Crystal record: La2InSi (P4/mmm)

This crystal was derived from La2InGa (P4/mmm) by replacing Ga by Si.

Method
Our DFT code relaxed the cell in r2SCAN, with our DFT code's soft PAW datasets, plane waves to 500 eV, Gaussian smearing of 0.1 eV. A copy was also relaxed with PBEsol (our DFT code).

Computing times, on virtual CPUs of a shared AMD EPYC server
Method | k-points | One run
r2SCAN (our DFT code) | 9×9×5 | 16 s on 1 CPU
PBEsol (our DFT code) | 9×9×5 | 11 s on 1 CPU
v2-sregTM (VASP) | 9×9×5 | not given
r2SCAN+D3(BJ) (our DFT code) | 9×9×5 | 13 s on 1 CPU
HSE06 (our DFT code) | 7×7×4 | 37 s on 2 CPUs
One run is the wall time to compute the 4-atom cell from scratch, at fixed geometry with those k-points, plus any analysis of its bands, orbitals and charges, which differs between methods.

A machine-learned potential finds that this structure, once disturbed, distorts and gains at least 16 meV per atom. The plasma energy is the unscreened one, from the bands' slopes on the Fermi surface, which was sampled on a fine grid of its own, and not on the k-mesh. It is not the plasmon's energy, which is shifted by transitions between bands. Among metals that have been measured, Drude fits to optical data mostly come within 10% of such values for simple and noble metals. They are up to about 40% lower for transition metals and their compounds, and lower still for strongly correlated ones. The mean over directions is a root mean square. The product ρλ of resistivity and mean free path follows from the Fermi surface alone, which was sampled on a fine grid of its own, and not on the k-mesh. It assumes one mean free path λ for all electrons, and gives neither ρ nor λ by itself. The smaller it is, the less resistivity a thin film's or wire's surfaces add. As a guide to real films it is rough: among metals that have been measured, fits to resistivity against thickness match it for some, and are larger for most, at times tenfold. The mean over directions is a harmonic one.

Structure
The crystal is tetragonal (P4/mmm). Its primitive cell in fractional coordinates:
a, b, c = 3.951, 3.951, 7.16 Å; α, β, γ = 90°, 90°, 90°
Si 0.5 0.5 0.5
In 0.5 0.5 0
La 0 0 0.2846
La 0 0 0.7154

Properties
Property | r2SCAN | PBEsol
Formation energy (eV/atom) | −0.620 | −0.560
Volume per atom (Å³) | 27.94 | 26.56
Drude plasma energy (mean over directions), in eV | 3.86 | 3.84
Resistivity times mean free path, ρλ (mean over directions), in 10⁻¹⁶ Ω m² | 18.4 | 17.8

It has no band gap in r2SCAN, and the states at the Fermi level are mainly La d and In p. It has none in HSE06 either. PBEsol+D3(BJ) in the program GPAW has no result, as it didn't converge within the allowed steps. The machine-learned potential PET-OMAD-S has no result, as it relaxes the parent to another structure.

Stability
At 0 K, PBEsol finds no imaginary vibration at the zone centre.